Ru4Pd2Ni2Si5Ge3 (Cm)

This crystal was modelled from Ru2PdNiGe4 (Pm; itself made from NiGe by substitution) by replacing 62.5% of the Ge by Si in an ordered pattern.

r2SCAN: meta-GGA DFT (our DFT code), gave the structure
HSE06: hybrid DFT (our DFT code), relaxed for itself
PBEsol: plane-wave DFT (our DFT code), relaxed for itself

Computing times, on virtual CPUs of a shared AMD EPYC server
Method | k-points | One run
r2SCAN (our DFT code) | 6×6×6 | 2.3 min on 2 CPUs
r2SCAN (VASP) | 6×6×6 | not given
PBEsol (our DFT code) | 6×6×6 | 2.9 min on 1 CPU
r2SCAN (our DFT code, second run) | 6×6×6 | 2.8 min on 1 CPU
HSE06 (our DFT code) | 6×6×6 | 1.7 min on 12 CPUs
HSE12 (our DFT code) | 6×6×6 | 2 min on 12 CPUs
One run is the wall time to compute the 16-atom cell from scratch, at fixed geometry with those k-points, plus any analysis of its bands, orbitals and charges, which differs between methods.

The properties listed below are for a state with no moment on Ni. HSE06 tends to make a metal's bands too wide and its moments too large, so a GGA is often nearer to measurement. The density of states is a broadened average over interpolated bands, and can be 20% or more from the value at the Fermi level itself.

data_Ru4Pd2Ni2Si5Ge3
_symmetry_space_group_name_H-M 'Cm'
_symmetry_Int_Tables_number 8
_cell_length_a 11.193
_cell_length_b 6.233
_cell_length_c 8.474
_cell_angle_alpha 90
_cell_angle_beta 131.13
_cell_angle_gamma 90
loop_
_atom_site_label
_atom_site_fract_x
_atom_site_fract_y
_atom_site_fract_z
Ni1 0.3543 0.2619 0.2071
Si1 0.0621 0.252 0.9472
Ge1 0.4325 0 0.0606
Ge2 0.9412 0 0.0638
Si2 0.1259 0.2501 0.5537
Si3 0.8735 0 0.4341
Ge3 0.3722 0 0.4274
Ru1 0.1552 0.2595 0.3017
Ru2 0.8473 0 0.6963
Ru3 0.3462 0 0.6974
Pd1 0.1434 0 0.7974
Pd2 0.6486 0 0.8037

Property | Method and value
Formation energy (eV/atom) | r2SCAN gives −0.450, HSE06 gives −0.583, PBEsol gives −0.516
Volume per atom (Å³) | r2SCAN gives 13.92, HSE06 gives 13.77, PBEsol gives 13.70
Density of states within 0.4 eV of E_F (states/eV per atom) | r2SCAN gives 0.31, HSE06 gives 0.20, PBEsol gives 0.34

It has no band gap in r2SCAN. It has none in HSE06 or HSE12 either.

At 0 K, the machine-learned potential PET-OMat-S finds no imaginary vibration in a supercell of 64 atoms. Its r2SCAN energy of mixing from Ru2PdNiGe4 and Ru2PdNiSi4 in the Pm structure is +13 meV/atom.